Relaxed structures: Sr2CoOsO6

In Sr2CoOsO6, every Sr atom was replaced by Ca or Ba. Each began in the structure of Sr2CoOsO6, and the atoms and the lattice relaxed within its symmetry.

Sr2CoOsO6 (I4/m), spin-polarized, relaxed in PBEsol (our DFT code):
{"group": "I4/m", "cell": {"a": 5.475, "c": 7.896}, "sites": [["Co", "2a", 0, 0, 0], ["O", "4e", 0, 0, 0.255], ["O", "8h", 0.211, 0.7206, 0.5], ["Os", "2b", 0, 0, 0.5], ["Sr", "4d", 0, 0.5, 0.25]]}

Sr2CoOsO6 (I4/m), spin-polarized, relaxed in BEEF-vdW (VASP):
{"group": "I4/m", "cell": {"a": 5.572, "c": 8.132}, "sites": [["Co", "2a", 0, 0, 0], ["O", "4e", 0, 0, 0.2575], ["O", "8h", 0.2067, 0.7175, 0.5], ["Os", "2b", 0, 0, 0.5], ["Sr", "4d", 0, 0.5, 0.25]]}

Ca2CoOsO6 (I4/m), spin-polarized, unstable to distortion according to a learned potential, relaxed in BEEF-vdW (VASP):
{"group": "I4/m", "cell": {"a": 5.372, "c": 8.159}, "sites": [["Ca", "4d", 0, 0.5, 0.25], ["Co", "2a", 0, 0, 0], ["O", "4e", 0, 0, 0.2562], ["O", "8h", 0.177, 0.6861, 0.5], ["Os", "2b", 0, 0, 0.5]]}

Ca2CoOsO6 (I4/m), spin-polarized, unstable to distortion according to a learned potential, relaxed in r2SCAN (our DFT code):
{"group": "I4/m", "cell": {"a": 5.268, "c": 8.127}, "sites": [["Ca", "4d", 0, 0.5, 0.25], ["Co", "2a", 0, 0, 0], ["O", "4e", 0, 0, 0.2576], ["O", "8h", 0.1761, 0.6849, 0.5], ["Os", "2b", 0, 0, 0.5]]}

Ba2CoOsO6 (I4/mmm), held on the lattice of Sr2CoOsO6, spin-polarized, relaxed in PBEsol (our DFT code):
{"group": "I4/mmm", "cell": {"a": 5.475, "c": 7.896}, "sites": [["Ba", "4d", 0, 0.5, 0.25], ["Co", "2a", 0, 0, 0], ["O", "4e", 0, 0, 0.2567], ["O", "8h", 0.2461, 0.2461, 0.5], ["Os", "2b", 0, 0, 0.5]]}

Ba2CoOsO6 (I4/mmm), held on the lattice of Sr2CoOsO6, spin-polarized, relaxed in BEEF-vdW (VASP):
{"group": "I4/mmm", "cell": {"a": 5.566, "c": 8.147}, "sites": [["Ba", "4d", 0, 0.5, 0.25], ["Co", "2a", 0, 0, 0], ["O", "4e", 0, 0, 0.2603], ["O", "8h", 0.2461, 0.2461, 0.5], ["Os", "2b", 0, 0, 0.5]]}

Ba2CoOsO6 (I4/mmm), held on the lattice of Sr2CoOsO6, spin-polarized, relaxed in r2SCAN (our DFT code):
{"group": "I4/mmm", "cell": {"a": 5.496, "c": 8.02}, "sites": [["Ba", "4d", 0, 0.5, 0.25], ["Co", "2a", 0, 0, 0], ["O", "4e", 0, 0, 0.2619], ["O", "8h", 0.2465, 0.2465, 0.5], ["Os", "2b", 0, 0, 0.5]]}
